Relaxed structures: TaNbCoAl

In TaNbCoAl, one Nb atom in 8 was replaced by Mn or W. All runs used one cell of 32 atoms, in which the atoms and the lattice relaxed.

TaNbCoAl (F-43m), spin-polarized, relaxed in PBEsol (VASP):
{"group": "F-43m", "cell": {"a": 6.209}, "sites": [["Al", "4a", 0, 0, 0], ["Co", "4d", 0.25, 0.25, 0.75], ["Nb", "4c", 0.25, 0.25, 0.25], ["Ta", "4b", 0, 0, 0.5]]}

Mn substituting for Nb in TaNbCoAl (F-43m), 1 in 8, spin-polarized, relaxed in PBEsol (VASP):
{"group": "F-43m", "cell": {"a": 12.341}, "sites": [["Al", "16e", 0.1209, 0.1209, 0.1209], ["Al", "16e", 0.1259, 0.1259, 0.6259], ["Co", "4c", 0.25, 0.25, 0.25], ["Co", "4d", 0.25, 0.25, 0.75], ["Co", "24f", 0, 0, 0.2511], ["Mn", "4a", 0, 0, 0], ["Nb", "4b", 0, 0, 0.5], ["Nb", "24g", 0.0022, 0.25, 0.75], ["Ta", "16e", 0.1181, 0.1181, 0.8819], ["Ta", "16e", 0.1259, 0.1259, 0.3741]]}

W substituting for Nb in TaNbCoAl (F-43m), 1 in 8, spin-polarized, relaxed in PBEsol (VASP):
{"group": "F-43m", "cell": {"a": 12.403}, "sites": [["Al", "16e", 0.1227, 0.1227, 0.1227], ["Al", "16e", 0.1258, 0.1258, 0.6258], ["Co", "4c", 0.25, 0.25, 0.25], ["Co", "4d", 0.25, 0.25, 0.75], ["Co", "24f", 0, 0, 0.2526], ["Nb", "4b", 0, 0, 0.5], ["Nb", "24g", 0.0001, 0.25, 0.75], ["Ta", "16e", 0.1231, 0.1231, 0.8769], ["Ta", "16e", 0.1256, 0.1256, 0.3744], ["W", "4a", 0, 0, 0]]}
